Relaxed structures: Au13Ag3

In Au13Ag3, one Ag atom in 6 (next to 2 Ag and 10 Au) was replaced by Li or Cu. All runs used one cell of 32 atoms, in which the atoms and the lattice relaxed.

Au13Ag3 (Amm2), relaxed in r2SCAN:
{"group": "Amm2", "cell": {"a": 8.304, "b": 8.259, "c": 8.165}, "sites": [["Ag", "2a", 0, 0, 0.0003], ["Ag", "4c", 0.2498, 0, 0.7506], ["Au", "2a", 0, 0, 0.502], ["Au", "2b", 0.5, 0, 0.5015], ["Au", "2b", 0.5, 0, 0.9993], ["Au", "4c", 0.2496, 0, 0.2495], ["Au", "4d", 0, 0.2489, 0.7508], ["Au", "4e", 0.5, 0.2489, 0.7504], ["Au", "8f", 0.2494, 0.2495, 0.0002]]}

Au13Ag3 (Amm2), relaxed in PBEsol:
{"group": "Amm2", "cell": {"a": 8.22, "b": 8.153, "c": 8.084}, "sites": [["Ag", "2a", 0, 0, 0.0001], ["Ag", "4c", 0.2497, 0, 0.7507], ["Au", "2a", 0, 0, 0.5017], ["Au", "2b", 0.5, 0, 0.5014], ["Au", "2b", 0.5, 0, 0.9994], ["Au", "4c", 0.2495, 0, 0.2497], ["Au", "4d", 0, 0.2493, 0.7507], ["Au", "4e", 0.5, 0.2492, 0.7504], ["Au", "8f", 0.2494, 0.2497, 0.0003]]}

Li substituting for Ag (next to 2 Ag and 10 Au) in Au13Ag3 (Amm2), 1 in 6, relaxed in r2SCAN:
{"group": "Imm2", "cell": {"a": 8.23, "b": 16.584, "c": 8.153}, "sites": [["Ag", "2b", 0, 0.5, 0.999], ["Ag", "4d", 0, 0.1245, 0.2485], ["Ag", "4d", 0, 0.3755, 0.2498], ["Au", "2a", 0, 0, 0.4972], ["Au", "2b", 0, 0.5, 0.4984], ["Au", "4c", 0.245, 0, 0.2455], ["Au", "4c", 0.2483, 0, 0.7518], ["Au", "4d", 0, 0.1232, 0.7539], ["Au", "4d", 0, 0.2497, 0.4987], ["Au", "4d", 0, 0.2499, 0.0011], ["Au", "4d", 0, 0.3753, 0.7502], ["Au", "8e", 0.247, 0.1235, 0.0002], ["Au", "8e", 0.2493, 0.2502, 0.2499], ["Au", "8e", 0.2493, 0.3757, 0.9999], ["Li", "2a", 0, 0, 0.9934]]}

Li substituting for Ag (next to 2 Ag and 10 Au) in Au13Ag3 (Amm2), 1 in 6, relaxed in PBEsol:
{"group": "Imm2", "cell": {"a": 8.147, "b": 16.425, "c": 8.051}, "sites": [["Ag", "2b", 0, 0.5, 0.0004], ["Ag", "4d", 0, 0.1243, 0.752], ["Ag", "4d", 0, 0.3755, 0.7504], ["Au", "2a", 0, 0, 0.5023], ["Au", "2b", 0, 0.5, 0.5015], ["Au", "4c", 0.246, 0, 0.754], ["Au", "4c", 0.2482, 0, 0.248], ["Au", "4d", 0, 0.1234, 0.2467], ["Au", "4d", 0, 0.2496, 0.5013], ["Au", "4d", 0, 0.25, 0.9991], ["Au", "4d", 0, 0.3754, 0.2499], ["Au", "8e", 0.2477, 0.1239, 0.9999], ["Au", "8e", 0.2494, 0.2502, 0.7502], ["Au", "8e", 0.2497, 0.3758, 0.0002], ["Li", "2a", 0, 0, 0.0047]]}

Cu substituting for Ag (next to 2 Ag and 10 Au) in Au13Ag3 (Amm2), 1 in 6, relaxed in r2SCAN:
{"group": "Imm2", "cell": {"a": 8.216, "b": 16.567, "c": 8.156}, "sites": [["Ag", "2b", 0, 0.5, 0.0013], ["Ag", "4d", 0, 0.1245, 0.7529], ["Ag", "4d", 0, 0.3759, 0.7492], ["Au", "2a", 0, 0, 0.5024], ["Au", "2b", 0, 0.5, 0.5014], ["Au", "4c", 0.2424, 0, 0.7562], ["Au", "4c", 0.2475, 0, 0.2472], ["Au", "4d", 0, 0.123, 0.2456], ["Au", "4d", 0, 0.2501, 0.5008], ["Au", "4d", 0, 0.2514, 0.999], ["Au", "4d", 0, 0.376, 0.2507], ["Au", "8e", 0.2452, 0.1233, 0.9999], ["Au", "8e", 0.2492, 0.2502, 0.75], ["Au", "8e", 0.25, 0.124, 0.5003], ["Cu", "2a", 0, 0, 0.0043]]}

Cu substituting for Ag (next to 2 Ag and 10 Au) in Au13Ag3 (Amm2), 1 in 6, relaxed in PBEsol:
{"group": "Imm2", "cell": {"a": 8.113, "b": 16.415, "c": 8.071}, "sites": [["Ag", "2b", 0, 0.5, 0.9992], ["Ag", "4d", 0, 0.1243, 0.247], ["Ag", "4d", 0, 0.3758, 0.2505], ["Au", "2a", 0, 0, 0.4981], ["Au", "2b", 0, 0.5, 0.4987], ["Au", "4c", 0.2435, 0, 0.2444], ["Au", "4c", 0.2473, 0, 0.7528], ["Au", "4d", 0, 0.1233, 0.7537], ["Au", "4d", 0, 0.2501, 0.4991], ["Au", "4d", 0, 0.2512, 0.0009], ["Au", "4d", 0, 0.376, 0.7494], ["Au", "8e", 0.2459, 0.1234, 0], ["Au", "8e", 0.2495, 0.2501, 0.2499], ["Au", "8e", 0.2498, 0.124, 0.4997], ["Cu", "2a", 0, 0, 0.9967]]}
